Relaxed structures from a DFT study of Ni on C's site in C (Fd-3m)

They can include metastable forms and reference structures, such as a clean host or a free molecule. Learned potentials proposed many of the starting structures, and made any amorphous part.

A periodic cell (C279Ni, charge -1, atomic moments summing to 2.4 μB), relaxed in r2SCAN:
280
Lattice="0 -7.1195 10.6792 -7.1195 -10.6792 0 10.6792 0 -7.1195" pbc="T T T"
Ni 4.005 -10.235 -6.675
C 9.318 -1.362 -6.693
C 4.892 -7.56 -5.787
C 6.675 -5.782 -5.785
C 8.453 -4.006 -5.784
C 8.451 -0.444 -5.787
C 2.986 -9.216 -5.657
C 2.198 -10.216 -4.869
C 3.985 -8.427 -4.869
C 5.781 -6.673 -4.897
C 7.564 -4.894 -4.894
C 5.783 -3.115 -4.894
C 9.346 -3.115 -4.896
C 7.564 -1.334 -4.897
C 3.116 -11.122 -4.002
C 1.308 -9.345 -3.978
C 4.891 -9.345 -4.003
C 6.671 -7.565 -4.007
C 3.115 -7.537 -3.979
C 4.893 -5.78 -4.003
C 6.675 -4.003 -4.005
C 4.894 -2.225 -4.003
C 8.456 -2.223 -4.007
C 6.673 -0.445 -4.003
C 2.226 -12.012 -3.115
C 0.43 -10.232 -3.1
C 4.003 -10.232 -3.115
C 5.78 -8.455 -3.116
C 2.218 -8.448 -3.105
C 0.444 -6.672 -3.114
C 4 -6.658 -3.101
C 7.562 -6.676 -3.117
C 2.224 -4.891 -3.111
C 5.784 -4.892 -3.115
C 4.003 -3.112 -3.112
C 7.566 -3.113 -3.116
C 5.785 -1.335 -3.114
C 3.114 -12.905 -2.223
C -2.222 -11.124 -2.225
C 1.332 -11.124 -2.222
C 4.894 -11.122 -2.226
C -0.453 -9.344 -2.216
C 3.111 -9.342 -2.223
C 1.332 -7.561 -2.219
C 4.89 -7.561 -2.225
C -0.443 -5.783 -2.224
C 3.115 -5.775 -2.216
C 6.673 -5.784 -2.227
C 1.336 -4.005 -2.224
C 4.895 -4.002 -2.224
C 8.454 -4.004 -2.227
C 3.113 -2.222 -2.221
C 6.676 -2.225 -2.225
C 2.225 -13.795 -1.335
C 0.445 -12.015 -1.333
C 4.005 -12.01 -1.339
C -1.338 -10.233 -1.329
C 2.223 -10.233 -1.334
C 5.783 -10.233 -1.336
C 0.442 -8.452 -1.33
C 4.002 -8.453 -1.335
C 7.561 -8.455 -1.338
C -3.105 -8.449 -1.339
C -1.331 -6.671 -1.334
C 2.224 -6.671 -1.331
C 5.779 -6.675 -1.34
C 0.446 -4.894 -1.333
C 4.005 -4.89 -1.329
C 7.565 -4.895 -1.337
C 2.224 -3.113 -1.331
C 5.787 -3.114 -1.335
C 4.006 -1.333 -1.332
C 4.894 -12.896 -0.454
C 6.665 -7.564 -0.454
C 3.115 -14.683 -0.447
C 1.335 -12.905 -0.445
C -4.001 -11.122 -0.442
C -0.445 -11.124 -0.443
C 3.112 -11.123 -0.446
C -2.225 -9.342 -0.442
C 1.333 -9.343 -0.443
C 4.891 -9.344 -0.447
C -0.445 -7.562 -0.442
C 3.114 -7.563 -0.444
C -3.979 -7.537 -0.443
C -2.217 -5.776 -0.444
C 1.336 -5.783 -0.442
C 4.894 -5.785 -0.445
C 8.452 -5.785 -0.449
C -0.443 -4.004 -0.445
C 3.118 -4.004 -0.441
C 6.676 -4.006 -0.445
C 1.334 -2.226 -0.441
C 4.899 -2.227 -0.444
C 0.448 -13.796 0.446
C 4.007 -13.78 0.43
C -1.332 -12.015 0.446
C 2.224 -12.013 0.445
C 5.784 -12.011 0.441
C -3.114 -10.233 0.447
C 0.444 -10.233 0.446
C 4.002 -10.234 0.443
C -1.334 -8.452 0.447
C 2.224 -8.454 0.446
C 5.78 -8.456 0.441
C -4.869 -8.428 0.427
C -3.101 -6.66 0.443
C 0.445 -6.672 0.448
C 4.004 -6.675 0.446
C 7.551 -6.679 0.429
C -1.331 -4.891 0.445
C 2.226 -4.895 0.448
C 5.789 -4.9 0.445
C 9.346 -4.898 0.444
C 0.447 -3.115 0.446
C 4.02 -3.128 0.45
C 2.252 -1.36 0.465
C 1.337 -14.687 1.336
C -3.978 -12.929 1.335
C -0.443 -12.906 1.335
C 3.114 -12.902 1.332
C -2.222 -11.125 1.337
C 1.334 -11.123 1.334
C 4.891 -11.124 1.333
C -4.002 -9.345 1.334
C -0.444 -9.342 1.336
C 3.114 -9.344 1.334
C 6.668 -9.347 1.331
C -2.223 -7.561 1.336
C 1.335 -7.564 1.336
C 4.893 -7.566 1.334
C 8.428 -7.564 1.308
C -0.444 -5.783 1.337
C 3.116 -5.786 1.336
C 6.675 -5.788 1.332
C 10.236 -5.787 1.331
C 1.337 -4.006 1.338
C 4.904 -4.013 1.335
C -0.442 -2.228 1.334
C -5.656 -11.253 1.465
C 4.023 -15.548 2.198
C -1.331 -13.797 2.225
C 2.226 -13.794 2.225
C -3.104 -12.019 2.23
C 0.446 -12.013 2.224
C 4.003 -12.014 2.223
C -1.333 -10.233 2.226
C 2.224 -10.234 2.224
C 5.78 -10.238 2.223
C -3.115 -8.455 2.224
C 0.446 -8.453 2.226
C 4.004 -8.455 2.224
C 7.554 -8.461 2.218
C -1.334 -6.674 2.226
C 2.225 -6.675 2.226
C 5.785 -6.677 2.224
C 9.319 -6.694 2.197
C 0.447 -4.896 2.227
C 4.008 -4.899 2.226
C 7.566 -4.899 2.226
C 2.231 -3.125 2.231
C -6.656 -12.041 2.252
C -4.869 -10.252 2.251
C 1.333 -16.467 3.115
C -0.445 -14.684 3.114
C 3.116 -14.681 3.116
C -5.785 -12.931 3.142
C -2.22 -12.906 3.116
C 1.333 -12.901 3.113
C 4.892 -12.904 3.113
C -3.979 -11.122 3.141
C -0.444 -11.123 3.114
C 3.113 -11.124 3.113
C 6.665 -11.132 3.114
C 8.427 -9.371 3.116
C -2.222 -9.343 3.117
C 1.335 -9.344 3.115
C 4.893 -9.346 3.113
C -0.444 -7.563 3.116
C 3.115 -7.565 3.115
C 6.672 -7.567 3.113
C -2.226 -5.785 3.115
C 1.336 -5.786 3.116
C 4.896 -5.787 3.114
C -0.445 -4.008 3.117
C 3.118 -4.011 3.118
C -1.334 -15.575 4.003
C 2.199 -15.548 4.022
C -3.112 -13.795 4.005
C 0.432 -13.782 4.005
C 4.002 -13.793 4.004
C -4.889 -12.018 4.014
C -1.336 -12.011 4.007
C 2.224 -12.013 4.003
C 5.779 -12.017 4.004
C -3.102 -10.235 4.018
C 0.445 -10.234 4.004
C 4.004 -10.235 4.003
C 7.549 -10.249 4.002
C -1.334 -8.454 4.005
C 2.226 -8.455 4.004
C 5.783 -8.457 4.003
C 0.446 -6.676 4.005
C 4.007 -6.677 4.005
C 7.565 -6.676 4.002
C -1.335 -4.896 4.004
C 2.227 -4.899 4.008
C 0.448 -3.13 4.019
C -0.444 -16.464 4.893
C -2.223 -14.685 4.893
C 1.309 -14.658 4.892
C -4.002 -12.905 4.898
C -0.451 -12.898 4.892
C 3.113 -12.901 4.895
C -2.219 -11.122 4.901
C 1.335 -11.124 4.893
C 4.893 -11.124 4.895
C -4.005 -9.343 4.895
C -0.444 -9.344 4.894
C 3.115 -9.345 4.893
C 6.671 -9.347 4.894
C -2.227 -7.564 4.893
C 1.336 -7.566 4.894
C 4.895 -7.567 4.894
C -0.445 -5.786 4.894
C 3.117 -5.788 4.895
C 1.335 -4.014 4.902
C -3.111 -15.575 5.781
C 0.436 -15.569 5.789
C -4.892 -13.795 5.784
C -1.337 -13.792 5.784
C 2.219 -13.784 5.789
C -3.113 -12.014 5.787
C 0.443 -12.015 5.781
C 4.003 -12.012 5.785
C -1.332 -10.236 5.785
C 2.225 -10.234 5.784
C 0.446 -8.455 5.783
C 4.005 -8.456 5.784
C -1.336 -6.676 5.782
C 2.227 -6.677 5.784
C 5.788 -6.675 5.78
C 0.446 -4.9 5.787
C -2.216 -16.464 6.667
C -4.002 -14.684 6.67
C -0.448 -14.681 6.676
C -2.225 -12.905 6.675
C 1.334 -12.899 6.676
C -4.006 -11.122 6.673
C -0.443 -11.13 6.668
C 3.114 -11.122 6.676
C -2.227 -9.346 6.669
C 1.336 -9.346 6.672
C -0.446 -7.566 6.671
C 3.118 -7.565 6.672
C 1.336 -5.787 6.674
C -3.1 -17.351 7.551
C -4.889 -15.571 7.555
C -1.334 -15.572 7.565
C -3.114 -13.794 7.564
C -1.335 -12.017 7.562
C -3.116 -10.235 7.562
C 0.444 -10.248 7.552
C -1.339 -8.46 7.554
C 2.224 -8.453 7.565
C 0.446 -6.677 7.564
C -3.978 -16.465 8.429
C -5.786 -14.658 8.427
C -0.443 -9.37 8.428
C -2.221 -14.681 8.454
C -4.005 -12.9 8.451
C -2.226 -11.127 8.451
C 1.334 -7.563 8.452
C -4.868 -17.335 9.319
C -4.891 -13.785 9.338
C -3.115 -12.014 9.342
C -1.339 -10.243 9.339
C 0.427 -8.481 9.319
C -5.656 -16.334 10.105
C -0.574 -7.694 10.105

A periodic cell (C279Ni, charge +1, atomic moments summing to 0.8 μB), relaxed in r2SCAN:
280
Lattice="0 -7.1195 10.6792 -7.1195 -10.6792 0 10.6792 0 -7.1195" pbc="T T T"
C 9.333 -1.348 -6.673
C 4.891 -7.553 -5.79
C 6.674 -5.781 -5.786
C 8.452 -4.008 -5.784
C 8.449 -0.445 -5.784
C 3.011 -9.252 -5.687
C 2.212 -10.235 -4.878
C 4.005 -8.442 -4.881
C 5.783 -6.672 -4.895
C 7.562 -4.895 -4.894
C 5.783 -3.114 -4.894
C 9.342 -3.121 -4.892
C 7.563 -1.336 -4.893
C 3.115 -11.13 -3.99
C 1.318 -9.34 -3.985
C 4.892 -9.349 -3.993
C 6.67 -7.566 -4.007
C 3.108 -7.547 -3.988
C 4.893 -5.781 -4.005
C 6.672 -4.004 -4.005
C 4.893 -2.224 -4.005
C 8.454 -2.225 -4.004
C 6.672 -0.445 -4.004
C 2.222 -12.016 -3.109
C 0.437 -10.236 -3.107
C 4.002 -10.237 -3.108
C 2.222 -8.452 -3.107
C 5.783 -8.455 -3.113
C 0.445 -6.673 -3.113
C 4.005 -6.668 -3.108
C 7.561 -6.676 -3.117
C 2.225 -4.892 -3.114
C 5.782 -4.893 -3.115
C 4.004 -3.113 -3.113
C 7.562 -3.115 -3.115
C 5.783 -1.336 -3.113
C 3.112 -12.908 -2.22
C -2.226 -11.122 -2.225
C 1.331 -11.125 -2.219
C 4.894 -11.125 -2.22
C -0.449 -9.343 -2.221
C 3.113 -9.344 -2.219
C 1.332 -7.562 -2.22
C 4.893 -7.563 -2.223
C -0.444 -5.783 -2.224
C 3.112 -5.781 -2.221
C 6.671 -5.785 -2.227
C 1.335 -4.005 -2.224
C 4.893 -4.003 -2.224
C 8.451 -4.005 -2.226
C 3.112 -2.223 -2.223
C 6.673 -2.225 -2.224
C 2.22 -13.794 -1.335
C 0.441 -12.014 -1.332
C 4.003 -12.011 -1.336
C -1.337 -10.234 -1.334
C 2.222 -10.234 -1.333
C 5.785 -10.233 -1.333
C 0.443 -8.454 -1.332
C 4.003 -8.453 -1.333
C 7.563 -8.454 -1.336
C -3.106 -8.448 -1.341
C -1.333 -6.672 -1.335
C 2.223 -6.674 -1.332
C 5.782 -6.674 -1.336
C 0.446 -4.896 -1.334
C 4.005 -4.895 -1.334
C 7.561 -4.894 -1.338
C 2.225 -3.116 -1.333
C 5.783 -3.114 -1.335
C 4.001 -1.333 -1.333
C 3.112 -14.68 -0.451
C 4.894 -12.894 -0.453
C -3.985 -7.538 -0.456
C 8.451 -5.783 -0.451
C 1.332 -12.904 -0.444
C -4.008 -11.118 -0.44
C -0.448 -11.123 -0.443
C 3.113 -11.122 -0.445
C -2.226 -9.343 -0.446
C 1.333 -9.344 -0.444
C 4.893 -9.344 -0.445
C -0.446 -7.564 -0.444
C 3.113 -7.564 -0.443
C 6.67 -7.565 -0.448
C -2.22 -5.779 -0.446
C 1.335 -5.785 -0.442
C 4.894 -5.785 -0.444
C -0.445 -4.008 -0.444
C 3.116 -4.008 -0.443
C 6.673 -4.004 -0.446
C 1.332 -2.235 -0.439
C 4.893 -2.225 -0.443
C 0.443 -13.794 0.445
C 4.003 -13.775 0.426
C -1.337 -12.015 0.446
C 2.221 -12.01 0.444
C 5.785 -12.009 0.442
Ni -6.573 -10.234 0.443
C -3.118 -10.234 0.445
C 0.443 -10.233 0.445
C 4.003 -10.232 0.445
C -1.337 -8.454 0.445
C 2.223 -8.454 0.446
C 5.782 -8.454 0.444
C -4.882 -8.426 0.431
C -3.107 -6.664 0.443
C 0.444 -6.676 0.446
C 4.004 -6.676 0.445
C 7.557 -6.673 0.437
C -1.334 -4.894 0.446
C 2.226 -4.898 0.448
C 5.786 -4.897 0.444
C 9.341 -4.893 0.438
C 0.444 -3.121 0.449
C 4.012 -3.126 0.448
C 2.236 -1.362 0.46
C 1.335 -14.683 1.333
C -3.983 -12.93 1.347
C -0.446 -12.904 1.335
C 3.112 -12.896 1.33
C -2.226 -11.125 1.336
C 1.332 -11.122 1.335
C 4.893 -11.121 1.333
C -4.008 -9.35 1.329
C -0.447 -9.344 1.335
C 3.113 -9.343 1.335
C 6.671 -9.345 1.332
C -2.227 -7.564 1.334
C 1.334 -7.565 1.336
C 4.893 -7.565 1.335
C 8.438 -7.569 1.316
C -0.446 -5.787 1.336
C 3.115 -5.788 1.337
C 6.673 -5.785 1.334
C 10.235 -5.778 1.32
C 1.335 -4.012 1.339
C 4.9 -4.012 1.337
C -0.444 -2.239 1.342
C -5.682 -11.289 1.504
C 4.01 -15.525 2.175
C -1.332 -13.797 2.225
C 2.222 -13.787 2.222
C -3.106 -12.02 2.231
C 0.443 -12.012 2.224
C 4.003 -12.01 2.222
C -1.337 -10.234 2.225
C 2.223 -10.233 2.224
C 5.782 -10.233 2.224
C -3.12 -8.456 2.223
C 0.443 -8.455 2.224
C 4.004 -8.455 2.224
C 7.559 -8.456 2.223
C -1.337 -6.676 2.225
C 2.224 -6.677 2.226
C 5.784 -6.676 2.224
C 9.332 -6.673 2.209
C 0.444 -4.899 2.228
C 4.007 -4.9 2.227
C 7.565 -4.894 2.223
C 2.228 -3.132 2.235
C -6.669 -12.062 2.274
C -4.882 -10.248 2.255
C 1.33 -16.464 3.114
C -0.445 -14.685 3.114
C 3.116 -14.669 3.108
C -2.22 -12.909 3.119
C 1.332 -12.899 3.113
C 4.894 -12.896 3.111
C -3.984 -11.134 3.141
C -0.446 -11.123 3.115
C 3.113 -11.121 3.114
C 6.671 -11.125 3.113
C 8.438 -9.362 3.11
C -2.226 -9.346 3.115
C 1.333 -9.343 3.114
C 4.893 -9.344 3.114
C -0.447 -7.565 3.114
C 3.114 -7.566 3.115
C 6.672 -7.565 3.114
C -2.228 -5.787 3.114
C 1.334 -5.788 3.116
C 4.896 -5.787 3.115
C -0.447 -4.013 3.12
C 3.119 -4.014 3.12
C -5.782 -12.943 3.154
C -1.334 -15.575 4.004
C 2.214 -15.56 4.003
C -3.112 -13.798 4.007
C 0.439 -13.787 4.002
C 4.002 -13.786 4.001
C -4.891 -12.023 4.02
C -1.333 -12.014 4.006
C 2.223 -12.011 4.004
C 5.783 -12.012 4.003
C -3.107 -10.236 4.016
C 0.444 -10.233 4.004
C 4.003 -10.233 4.004
C 7.557 -10.24 4.007
C -1.337 -8.455 4.003
C 2.224 -8.455 4.004
C 5.784 -8.455 4.004
C 0.444 -6.677 4.004
C 4.005 -6.676 4.004
C 7.564 -6.675 4.004
C -1.339 -4.899 4.005
C 2.226 -4.901 4.008
C 0.444 -3.134 4.022
C -0.445 -16.464 4.893
C -2.222 -14.686 4.895
C 1.32 -14.666 4.899
C -4 -12.908 4.901
C -0.446 -12.901 4.896
C 3.114 -12.898 4.894
C -2.219 -11.126 4.9
C 1.334 -11.122 4.893
C 4.893 -11.122 4.894
C -4.005 -9.344 4.897
C -0.446 -9.344 4.893
C 3.114 -9.344 4.894
C 6.671 -9.344 4.895
C -2.227 -7.565 4.892
C 1.334 -7.565 4.893
C 4.895 -7.565 4.893
C -0.447 -5.787 4.894
C 3.116 -5.787 4.894
C 1.335 -4.014 4.902
C -3.112 -15.574 5.782
C 0.44 -15.572 5.786
C -4.893 -13.794 5.784
C -1.334 -13.794 5.785
C 2.223 -13.786 5.786
C -3.113 -12.014 5.787
C 0.445 -12.012 5.784
C 4.003 -12.011 5.785
C -1.333 -10.235 5.785
C 2.224 -10.234 5.783
C 0.445 -8.456 5.782
C 4.005 -8.455 5.783
C -1.338 -6.675 5.781
C 2.226 -6.676 5.782
C 5.786 -6.675 5.782
C 0.444 -4.898 5.785
C -2.22 -16.463 6.669
C -4 -14.68 6.668
C -0.445 -14.681 6.676
C -2.222 -12.903 6.674
C 1.333 -12.9 6.677
C -4.004 -11.122 6.674
C -0.445 -11.127 6.672
C 3.114 -11.121 6.676
C -2.227 -9.345 6.671
C 1.335 -9.344 6.672
C -0.446 -7.565 6.669
C 3.116 -7.564 6.67
C 1.335 -5.784 6.669
C -4.891 -15.565 7.549
C -3.106 -17.352 7.553
C -1.334 -15.572 7.563
C -3.111 -13.791 7.562
C -1.334 -12.015 7.565
C -3.115 -10.234 7.563
C 0.446 -10.24 7.559
C -1.337 -8.456 7.557
C 2.225 -8.454 7.562
C 0.443 -6.672 7.557
C -3.984 -16.454 8.428
C -5.783 -14.645 8.415
C -4.002 -12.896 8.449
C -0.451 -9.361 8.437
C 1.333 -7.559 8.442
C -2.22 -14.679 8.451
C -2.226 -11.125 8.452
C -4.88 -17.34 9.314
C -4.892 -13.778 9.334
C -3.114 -12.012 9.342
C -1.336 -10.24 9.343
C 0.445 -8.466 9.331
C -5.679 -16.297 10.064
C -0.549 -7.659 10.137

A periodic cell (C127Ni, charge +2), relaxed in HSE06:
128
Lattice="7.1195 -7.1195 0 7.1195 0 7.1195 0 -7.1195 7.1195" pbc="T T T"
C 4.875 -3.984 1.346
C 3.13 -2.24 1.346
C 6.544 -5.642 1.476
C 1.459 -0.562 1.452
C 7.566 -8.47 2.241
C 5.768 -6.675 2.245
C 3.998 -4.893 2.227
C 2.224 -3.119 2.227
C 6.679 -7.562 3.127
C 4.875 -5.775 3.136
C 8.455 -5.786 3.128
C 3.113 -4.004 3.116
C 6.661 -3.984 3.135
C 1.34 -2.24 3.131
C 4.893 -2.223 3.114
C 3.13 -0.454 3.13
C 7.563 -10.234 4.005
C 5.784 -8.456 4.007
C 9.344 -8.456 4.009
C 4.003 -6.679 4.006
C 7.565 -6.674 4.011
C 2.224 -4.893 4.001
C 5.782 -4.894 4.013
C 4.004 -3.114 4.005
C 6.677 -9.343 4.896
C 4.898 -7.564 4.896
C 8.456 -7.564 4.899
C 3.131 -5.775 4.879
C 6.676 -5.784 4.9
C 10.235 -5.785 4.897
C 1.34 -3.988 4.878
C 4.893 -4.005 4.895
C 8.456 -4.007 4.897
C 3.113 -2.225 4.894
C 6.661 -2.245 4.874
C 4.875 -0.454 4.874
C 7.566 -11.997 5.768
C 5.784 -10.232 5.783
C 9.343 -10.23 5.783
C 4.008 -8.455 5.783
C 7.564 -8.453 5.785
C 11.117 -8.456 5.783
C 2.242 -6.679 5.77
C 5.786 -6.675 5.786
C 9.343 -6.674 5.786
C 4.009 -4.894 5.784
C 7.565 -4.896 5.786
C 5.782 -3.122 5.784
C 6.544 -0.587 6.533
C 1.46 -5.665 6.556
C 6.679 -11.112 6.676
C 4.898 -9.343 6.675
C 8.456 -9.34 6.674
C 3.127 -7.563 6.676
C 6.676 -7.564 6.676
C 10.232 -7.564 6.675
C 4.9 -5.785 6.675
C 8.455 -5.785 6.676
C 12.006 -5.788 6.677
C 3.132 -3.988 6.664
C 6.676 -4.009 6.675
C 10.235 -4.007 6.675
C 4.875 -2.245 6.664
C 8.456 -2.238 6.676
Ni 7.531 -13.792 7.563
C 5.768 -11.994 7.561
C 9.361 -12 7.571
C 4.003 -10.232 7.559
C 7.565 -10.228 7.564
C 11.123 -10.235 7.571
C 2.24 -8.468 7.558
C 5.785 -8.453 7.564
C 9.344 -8.453 7.565
C 12.888 -8.474 7.567
C 4.011 -6.674 7.564
C 7.564 -6.675 7.565
C 11.12 -6.675 7.565
C 5.786 -4.896 7.566
C 9.344 -4.896 7.564
C 7.565 -3.121 7.564
C 8.455 -11.112 8.453
C 6.676 -9.34 8.454
C 10.234 -9.342 8.454
C 4.899 -7.564 8.454
C 8.455 -7.564 8.454
C 12.005 -7.562 8.453
C 3.127 -5.786 8.453
C 6.676 -5.785 8.454
C 10.232 -5.784 8.455
C 4.898 -4.006 8.455
C 8.456 -4.009 8.454
C 6.679 -2.236 8.453
C 11.128 -12.013 9.346
C 5.782 -10.226 9.345
C 9.347 -10.231 9.345
C 12.904 -10.236 9.346
C 4.009 -8.454 9.344
C 7.565 -8.453 9.343
C 11.123 -8.456 9.346
C 5.785 -6.674 9.343
C 9.343 -6.675 9.343
C 7.564 -4.895 9.343
C 9.36 -13.789 9.358
C 7.574 -11.995 9.364
C 10.236 -11.125 10.234
C 8.457 -9.342 10.232
C 12.016 -9.345 10.235
C 6.675 -7.564 10.23
C 10.234 -7.564 10.232
C 4.897 -5.785 10.233
C 8.456 -5.784 10.23
C 6.677 -4.006 10.233
C 11.122 -13.789 11.123
C 9.347 -12.013 11.128
C 12.903 -12.012 11.122
C 7.574 -10.234 11.124
C 11.124 -10.235 11.125
C 5.782 -8.455 11.117
C 9.346 -8.455 11.121
C 7.565 -6.674 11.118
C 12.016 -11.125 12.015
C 10.236 -9.344 12.014
C 8.455 -7.562 12.002
C 6.679 -5.786 12.002
C 12.887 -13.793 12.883
C 11.123 -12.014 12.904
C 9.347 -10.238 12.903
C 7.574 -8.474 12.885

A periodic cell (C127Ni, charge +1, net moment 1 μB), relaxed in HSE06:
128
Lattice="7.1195 -7.1195 0 7.1195 0 7.1195 0 -7.1195 7.1195" pbc="T T T"
C 4.885 -3.992 1.338
C 3.132 -2.245 1.344
C 6.57 -5.686 1.436
C 1.439 -0.61 1.504
C 5.774 -6.676 2.241
C 4.003 -4.895 2.224
C 2.225 -3.124 2.23
C 7.568 -8.499 2.271
C 6.677 -7.57 3.13
C 4.885 -5.782 3.128
C 8.454 -5.79 3.127
C 3.118 -4.006 3.112
C 6.668 -3.992 3.128
C 1.335 -2.253 3.144
C 4.896 -2.225 3.115
C 3.133 -0.453 3.137
C 7.563 -10.234 4.005
C 5.779 -8.456 4.01
C 9.345 -8.459 4.016
C 4.005 -6.675 4.001
C 7.562 -6.677 4.013
C 2.225 -4.889 3.994
C 5.783 -4.895 4.01
C 4.005 -3.115 4.005
C 6.674 -9.342 4.897
C 4.892 -7.564 4.898
C 8.456 -7.565 4.901
C 3.133 -5.776 4.872
C 6.674 -5.786 4.899
C 10.234 -5.785 4.897
C 1.335 -3.976 4.866
C 4.896 -4.004 4.895
C 8.454 -4.006 4.897
C 3.119 -2.222 4.897
C 6.668 -2.237 4.882
C 4.885 -0.447 4.882
C 7.568 -11.969 5.738
C 5.779 -10.229 5.783
C 9.344 -10.224 5.779
C 3.997 -8.453 5.786
C 7.561 -8.452 5.787
C 11.123 -8.453 5.785
C 2.237 -6.661 5.755
C 5.781 -6.675 5.787
C 9.343 -6.674 5.787
C 4.009 -4.891 5.781
C 7.562 -4.896 5.787
C 5.784 -3.119 5.785
C 1.439 -5.619 6.505
C 6.57 -0.544 6.573
C 6.677 -11.111 6.669
C 4.892 -9.341 6.675
C 8.455 -9.339 6.674
C 3.111 -7.558 6.68
C 6.673 -7.563 6.676
C 10.234 -7.564 6.675
C 4.894 -5.784 6.675
C 8.454 -5.785 6.676
C 12.01 -5.786 6.676
C 3.132 -3.984 6.666
C 6.674 -4.008 6.676
C 10.234 -4.007 6.675
C 4.885 -2.237 6.671
C 8.453 -2.235 6.68
Ni 7.657 -13.794 7.564
C 5.775 -12 7.561
C 9.355 -11.987 7.553
C 4.005 -10.237 7.563
C 7.562 -10.227 7.562
C 11.125 -10.231 7.566
C 2.236 -8.481 7.576
C 5.781 -8.452 7.564
C 9.343 -8.452 7.565
C 12.894 -8.468 7.568
C 4 -6.674 7.564
C 7.562 -6.674 7.564
C 11.122 -6.674 7.564
C 5.781 -4.896 7.565
C 9.343 -4.897 7.564
C 7.562 -3.121 7.567
C 8.453 -11.113 8.449
C 3.111 -5.79 8.449
C 6.674 -9.34 8.453
C 10.234 -9.342 8.453
C 4.894 -7.564 8.454
C 8.454 -7.563 8.453
C 12.01 -7.563 8.453
C 6.673 -5.785 8.453
C 10.234 -5.785 8.454
C 4.892 -4.007 8.454
C 8.456 -4.01 8.455
C 6.677 -2.238 8.46
C 11.117 -12.016 9.343
C 5.784 -10.229 9.344
C 9.342 -10.231 9.344
C 12.898 -10.239 9.346
C 4.009 -8.457 9.348
C 7.562 -8.453 9.343
C 11.122 -8.454 9.344
C 5.781 -6.674 9.342
C 9.343 -6.675 9.342
C 7.561 -4.896 9.342
C 9.357 -13.807 9.374
C 7.57 -12.003 9.356
C 10.231 -11.125 10.234
C 8.454 -9.342 10.232
C 12.012 -9.345 10.235
C 6.674 -7.563 10.23
C 10.234 -7.563 10.232
C 4.892 -5.785 10.231
C 8.455 -5.783 10.228
C 6.674 -4.006 10.232
C 11.125 -13.793 11.128
C 9.343 -12.015 11.128
C 12.898 -12.012 11.119
C 7.569 -10.234 11.124
C 11.12 -10.234 11.124
C 5.783 -8.454 11.119
C 9.343 -8.454 11.121
C 7.562 -6.672 11.116
C 12.012 -11.123 12.014
C 10.231 -9.343 12.015
C 8.454 -7.559 12.002
C 6.677 -5.779 11.999
C 12.893 -13.792 12.888
C 11.122 -12.014 12.904
C 9.342 -10.237 12.905
C 7.57 -8.465 12.892

A periodic cell (C127Ni), relaxed in HSE06:
128
Lattice="7.1195 -7.1195 0 7.1195 0 7.1195 0 -7.1195 7.1195" pbc="T T T"
C 4.894 -4.001 1.333
C 3.13 -2.248 1.344
C 6.611 -5.733 1.399
C 1.398 -0.641 1.549
C 5.786 -6.677 2.235
C 4.009 -4.898 2.223
C 2.224 -3.128 2.233
C 7.566 -8.526 2.303
C 6.673 -7.578 3.135
C 4.895 -5.788 3.119
C 8.453 -5.793 3.128
C 3.122 -4.008 3.11
C 6.674 -3.998 3.123
C 4.899 -2.226 3.116
C 3.134 -0.451 3.144
C 1.33 -2.266 3.158
C 7.562 -10.234 4.005
C 5.774 -8.455 4.016
C 9.345 -8.462 4.021
C 4.009 -6.671 3.996
C 7.559 -6.679 4.015
C 2.226 -4.886 3.989
C 5.785 -4.896 4.007
C 4.007 -3.115 4.005
C 6.67 -9.344 4.898
C 4.885 -7.563 4.9
C 8.454 -7.567 4.903
C 3.133 -5.779 4.866
C 6.672 -5.787 4.9
C 10.236 -5.785 4.899
C 1.33 -3.964 4.852
C 4.899 -4.003 4.894
C 8.454 -4.006 4.898
C 3.122 -2.221 4.899
C 6.674 -2.231 4.886
C 4.894 -0.441 4.89
C 7.567 -11.943 5.708
C 2.227 -6.641 5.741
C 5.773 -10.227 5.786
C 9.344 -10.221 5.776
C 7.559 -8.454 5.788
C 11.128 -8.451 5.787
C 3.986 -8.448 5.791
C 5.776 -6.674 5.788
C 9.343 -6.675 5.788
C 4.006 -4.889 5.777
C 7.561 -4.896 5.788
C 5.786 -3.115 5.785
C 1.398 -5.59 6.463
C 6.611 -0.496 6.61
C 6.676 -11.112 6.661
C 4.885 -9.339 6.677
C 8.455 -9.339 6.674
C 3.091 -7.552 6.684
C 6.67 -7.563 6.676
C 10.237 -7.563 6.677
C 4.886 -5.783 6.674
C 8.453 -5.786 6.676
C 12.019 -5.786 6.674
C 3.13 -3.981 6.666
C 6.672 -4.007 6.677
C 10.234 -4.007 6.676
C 4.895 -2.228 6.677
C 8.45 -2.23 6.684
C 9.342 -11.981 7.533
Ni 7.796 -13.792 7.564
C 5.787 -12.011 7.562
C 4.007 -10.242 7.567
C 7.558 -10.229 7.559
C 11.127 -10.227 7.561
C 2.223 -8.486 7.597
C 5.777 -8.452 7.565
C 9.343 -8.452 7.564
C 12.907 -8.457 7.567
C 3.99 -6.674 7.565
C 7.559 -6.674 7.565
C 11.128 -6.674 7.564
C 5.777 -4.897 7.564
C 9.343 -4.897 7.565
C 7.559 -3.121 7.57
C 8.451 -11.117 8.445
C 3.091 -5.797 8.445
C 6.672 -9.341 8.453
C 10.235 -9.342 8.453
C 4.887 -7.566 8.455
C 8.454 -7.563 8.453
C 12.019 -7.563 8.454
C 6.67 -5.785 8.453
C 10.237 -5.786 8.452
C 4.885 -4.009 8.453
C 8.454 -4.01 8.456
C 6.676 -2.237 8.467
C 11.105 -12.02 9.338
C 5.785 -10.234 9.343
C 9.339 -10.232 9.341
C 12.894 -10.241 9.343
C 7.561 -8.452 9.341
C 11.124 -8.453 9.343
C 5.776 -6.675 9.341
C 9.344 -6.674 9.341
C 7.559 -4.896 9.342
C 9.347 -13.827 9.388
C 7.567 -12.012 9.351
C 4.006 -8.459 9.352
C 10.226 -11.126 10.233
C 8.453 -9.343 10.231
C 12.01 -9.345 10.236
C 6.673 -7.562 10.229
C 10.236 -7.563 10.23
C 4.884 -5.786 10.228
C 8.455 -5.783 10.226
C 6.67 -4.005 10.231
C 11.128 -13.796 11.133
C 9.339 -12.017 11.129
C 12.893 -12.014 11.113
C 7.566 -10.234 11.124
C 11.116 -10.233 11.124
C 5.785 -8.453 11.122
C 9.34 -8.452 11.118
C 7.559 -6.669 11.115
C 12.01 -11.122 12.012
C 10.226 -9.342 12.016
C 8.454 -7.556 12
C 6.673 -5.77 11.995
C 12.905 -13.792 12.893
C 11.124 -12.014 12.906
C 9.339 -10.235 12.909
C 7.567 -8.455 12.897
